Crystal record: Ba4SbO6 (R-3c)

Ba4SbO6 was modelled from Ba4BiO6 (R-3c) by replacing Bi by Sb.

r2SCAN: meta-GGA DFT (our DFT code), gave the structure
HSE06: hybrid DFT (our DFT code), relaxed for itself
PBEsol: plane-wave DFT (our DFT code), relaxed for itself
HSE12s+SOC: hybrid DFT (our DFT code), relaxed for itself

Computing times, on virtual CPUs of a shared AMD EPYC server
Method | k-points | One run
r2SCAN (our DFT code) | 4×4×4 | 78 s on 1 CPU
r2SCAN (VASP) | 4×4×4 | not given
PBEsol (our DFT code) | 4×4×4 | 47 s on 1 CPU
MS-PBEl (VASP) | 4×4×4 | not given
r2SCAN (our DFT code, second run) | 4×4×4 | 53 s on 1 CPU
HSE06 (our DFT code) | 4×4×4 | 62 s on 6 CPUs
HSE12s+SOC (our DFT code) | 4×4×4 | 5.4 min on 16 CPUs
One run is the wall time to compute the 22-atom cell from scratch, at fixed geometry with those k-points, plus any analysis of its bands, orbitals and charges, which differs between methods.

A machine-learned potential finds that this structure, once disturbed, distorts and gains at least 43 meV per atom. HSE06 tends to make a metal's bands too wide and its moments too large, so a GGA is often nearer to measurement. HSE12s+SOC tends to make a metal's bands too wide and its moments too large, so a GGA is often nearer to measurement. HSE12s is a refit of the screened hybrid HSE06, with more exact exchange of half the range. The density of states is a broadened average over interpolated bands, and can be 20% or more from the value at the Fermi level itself.

{"space_group": "R-3c (No. 167, hexagonal axes)", "abc_angstrom": [10.472, 10.472, 12.974], "angles": [90, 90, 120], "sites": [["O", "36f", 0.1798, 0.0244, 0.097], ["Ba", "6a", 0, 0, 0.25], ["Ba", "18e", 0, 0.3645, 0.25], ["Sb", "6b", 0, 0, 0]]}

Property | r2SCAN | HSE06 | PBEsol | HSE12s+SOC
Formation energy (eV/atom) | −2.452 | −2.239 | −2.340 | n/a
Volume per atom (Å³) | 18.67 | 18.61 | 18.12 | 18.51
Bulk modulus (GPa) | n/a | 68 | 79 | n/a
Density of states within 0.4 eV of E_F (states/eV per atom) | 0.22 | 0.21 | 0.22 | 0.26
Shear modulus (GPa) | n/a | 32 | 35 | n/a
Debye temperature from elasticity (K) | n/a | 284 | 296 | n/a

It has no band gap in r2SCAN, and the states at the Fermi level are mainly O p and Sb s. It has none in HSE06 or HSE12s+SOC either. The hybrid HSE06 in the program VASP has no result, as it failed a test of convergence.

At 0 K, PBEsol finds it unstable, with imaginary vibration at the zone centre (down to 434i cm⁻¹).